Monoclinic Lu4O4SSe from first principles

This crystal was built from Sm4O4SSe (P2/m; itself made from Sm2O2Se by substitution) by replacing Sm by Y, then replacing Y by Lu.

Method
We optimised the atoms and lattice with plane-wave PBE in our DFT code, keeping the symmetry. We then ran the hybrid HSE06@PBE (GPAW) on the result. For comparison we relaxed it with the machine-learned potential SevenNet-l3i5+D3(BJ).

Computing times, on virtual CPUs of a shared Intel Xeon (Granite Rapids) server
Method | k-points | One run
PBE (our DFT code) | 4×7×4 | 70 s on 2 CPUs
r2SCAN+D3(BJ)-ATM (our DFT code) | 4×7×4 | 88 s on 1 CPU
HSE06@PBE (GPAW) | 2×4×2 | not given
SevenNet-l3i5+D3(BJ) | n/a | under 1 s on 1 CPU
One run is the wall time to compute the 10-atom cell from scratch, at fixed geometry with those k-points, plus any analysis of its bands, orbitals and charges, which differs between methods.

The formation energy's elemental references include the S8 molecule.

Properties
Band gap (eV): PBE gives 2.50, HSE06@PBE gives 3.47
Formation energy (eV/atom): PBE gives −3.057, SevenNet-l3i5+D3(BJ) gives −3.310
Volume per atom (Å³): PBE gives 16.12, SevenNet-l3i5+D3(BJ) gives 15.48
Bulk modulus (GPa): SevenNet-l3i5+D3(BJ) gives 132

In PBE the gap is indirect; the valence edge is mainly Se p and S p; the conduction edge is mainly Lu s and Lu d.

Stability
At 0 K, SevenNet-l3i5+D3(BJ) finds no imaginary vibration in a supercell of 80 atoms.

Structure
data_Lu4O4SSe
_symmetry_space_group_name_H-M 'P2/m'
_symmetry_Int_Tables_number 10
_cell_length_a 6.494
_cell_length_b 3.746
_cell_length_c 6.629
_cell_angle_alpha 90
_cell_angle_beta 90.07
_cell_angle_gamma 90
loop_
_atom_site_label
_atom_site_fract_x
_atom_site_fract_y
_atom_site_fract_z
O1 0.3322 0 0.3714
O2 0.1656 0.5 0.6272
S1 0 0 0
Se1 0.5 0.5 0
Lu1 0.6689 0 0.29
Lu2 0.164 0.5 0.2842